Relaxed structures: Ni2SiO4

Biaxial strain was applied to Ni2SiO4 in the (111) plane. Positive strain is tensile. The atoms and the rest of the lattice relaxed, so that the only stress is the imposed one.

Ni2SiO4 (Fd-3m), spin-polarized, relaxed in vdW-DF (SIESTA):
{"group": "Fd-3m", "origin": 2, "cell": {"a": 8.21}, "sites": [["Ni", "16d", 0, 0, 0.5], ["O", "32e", 0.0064, 0.0064, 0.2436], ["Si", "8a", 0.125, 0.125, 0.125]]}

Ni2SiO4 (Fd-3m), -1.5% biaxial strain in the (111) plane, spin-polarized, relaxed in HSE06 (our DFT code):
{"group": "R-3m", "cell": {"a": 5.605, "c": 14.112}, "sites": [["Ni", "3b", 0, 0, 0.5], ["Ni", "9e", 0, 0.5, 0], ["O", "6c", 0, 0, 0.2421], ["O", "18h", 0.0146, 0.5073, 0.7518], ["Si", "6c", 0, 0, 0.1252]]}

Ni2SiO4 (Fd-3m), -1.5% biaxial strain in the (111) plane, spin-polarized, relaxed in PBEsol (our DFT code):
{"group": "R-3m", "cell": {"a": 5.585, "c": 14.102}, "sites": [["Ni", "3a", 0, 0, 0], ["Ni", "9d", 0, 0.5, 0.5], ["O", "6c", 0, 0, 0.2571], ["O", "18h", 0.0116, 0.5058, 0.2515], ["Si", "6c", 0, 0, 0.3748]]}

Ni2SiO4 (Fd-3m), -1.5% biaxial strain in the (111) plane, spin-polarized, relaxed in r2SCAN (our DFT code):
{"group": "R-3m", "cell": {"a": 5.601, "c": 14.113}, "sites": [["Ni", "3a", 0, 0, 0], ["Ni", "9d", 0, 0.5, 0.5], ["O", "6c", 0, 0, 0.2578], ["O", "18h", 0.0141, 0.5071, 0.2517], ["Si", "6c", 0, 0, 0.3748]]}

Ni2SiO4 (Fd-3m), +1.5% biaxial strain in the (111) plane, spin-polarized, relaxed in HSE06 (our DFT code):
{"group": "R-3m", "cell": {"a": 5.775, "c": 13.77}, "sites": [["Ni", "3b", 0, 0, 0.5], ["Ni", "9e", 0, 0.5, 0], ["O", "6c", 0, 0, 0.2453], ["O", "18h", 0.0189, 0.5095, 0.7524], ["Si", "6c", 0, 0, 0.1248]]}

Ni2SiO4 (Fd-3m), +1.5% biaxial strain in the (111) plane, spin-polarized, relaxed in PBEsol (our DFT code):
{"group": "R-3m", "cell": {"a": 5.755, "c": 13.686}, "sites": [["Ni", "3b", 0, 0, 0.5], ["Ni", "9e", 0, 0.5, 0], ["O", "6c", 0, 0, 0.2466], ["O", "18h", 0.0162, 0.5081, 0.752], ["Si", "6c", 0, 0, 0.1248]]}

Ni2SiO4 (Fd-3m), +1.5% biaxial strain in the (111) plane, spin-polarized, relaxed in r2SCAN (our DFT code):
{"group": "R-3m", "cell": {"a": 5.771, "c": 13.751}, "sites": [["Ni", "3a", 0, 0, 0], ["Ni", "9d", 0, 0.5, 0.5], ["O", "6c", 0, 0, 0.2545], ["O", "18h", 0.0185, 0.5093, 0.2523], ["Si", "6c", 0, 0, 0.3752]]}

Ni2SiO4 (Fd-3m), +3% biaxial strain in the (111) plane, spin-polarized, relaxed in HSE06 (our DFT code):
{"group": "R-3m", "cell": {"a": 5.861, "c": 13.609}, "sites": [["Ni", "3b", 0, 0, 0.5], ["Ni", "9e", 0, 0.5, 0], ["O", "6c", 0, 0, 0.2469], ["O", "18h", 0.0211, 0.5106, 0.7527], ["Si", "6c", 0, 0, 0.1247]]}

Ni2SiO4 (Fd-3m), +3% biaxial strain in the (111) plane, spin-polarized, relaxed in PBEsol (our DFT code):
{"group": "R-3m", "cell": {"a": 5.84, "c": 13.493}, "sites": [["Ni", "3b", 0, 0, 0.5], ["Ni", "9e", 0, 0.5, 0], ["O", "6c", 0, 0, 0.2484], ["O", "18h", 0.0185, 0.5093, 0.7522], ["Si", "6c", 0, 0, 0.1245]]}

Ni2SiO4 (Fd-3m), +3% biaxial strain in the (111) plane, spin-polarized, relaxed in r2SCAN (our DFT code):
{"group": "R-3m", "cell": {"a": 5.857, "c": 13.582}, "sites": [["Ni", "3b", 0, 0, 0.5], ["Ni", "9e", 0, 0.5, 0], ["O", "6c", 0, 0, 0.2472], ["O", "18h", 0.0207, 0.5104, 0.7526], ["Si", "6c", 0, 0, 0.1247]]}

Ni2SiO4 (Fd-3m), +3% biaxial strain in the (111) plane, spin-polarized, relaxed in vdW-DF (SIESTA):
{"group": "R-3m", "cell": {"a": 5.98, "c": 13.848}, "sites": [["Ni", "3b", 0, 0, 0.5], ["Ni", "9e", 0, 0.5, 0], ["O", "6c", 0, 0, 0.2472], ["O", "18h", 0.0215, 0.5107, 0.7527], ["Si", "6c", 0, 0, 0.1247]]}

Ni2SiO4 (Fd-3m), +3% biaxial strain in the (111) plane, other dimensions held, spin-polarized, relaxed in HSE06 (our DFT code):
{"group": "R-3m", "cell": {"a": 5.861, "c": 13.937}, "sites": [["Ni", "3b", 0, 0, 0.5], ["Ni", "9e", 0, 0.5, 0], ["O", "6c", 0, 0, 0.245], ["O", "18h", 0.0207, 0.5103, 0.7527], ["Si", "6c", 0, 0, 0.1249]]}

Ni2SiO4 (Fd-3m), +3% biaxial strain in the (111) plane, other dimensions held, spin-polarized, relaxed in PBEsol (our DFT code):
{"group": "R-3m", "cell": {"a": 5.84, "c": 13.889}, "sites": [["Ni", "3a", 0, 0, 0], ["Ni", "9d", 0, 0.5, 0.5], ["O", "6c", 0, 0, 0.2538], ["O", "18h", 0.0179, 0.509, 0.2522], ["Si", "6c", 0, 0, 0.3751]]}

Ni2SiO4 (Fd-3m), +3% biaxial strain in the (111) plane, other dimensions held, spin-polarized, relaxed in r2SCAN (our DFT code):
{"group": "R-3m", "cell": {"a": 5.857, "c": 13.928}, "sites": [["Ni", "3b", 0, 0, 0.5], ["Ni", "9e", 0, 0.5, 0], ["O", "6c", 0, 0, 0.2452], ["O", "18h", 0.0202, 0.5101, 0.7526], ["Si", "6c", 0, 0, 0.1249]]}
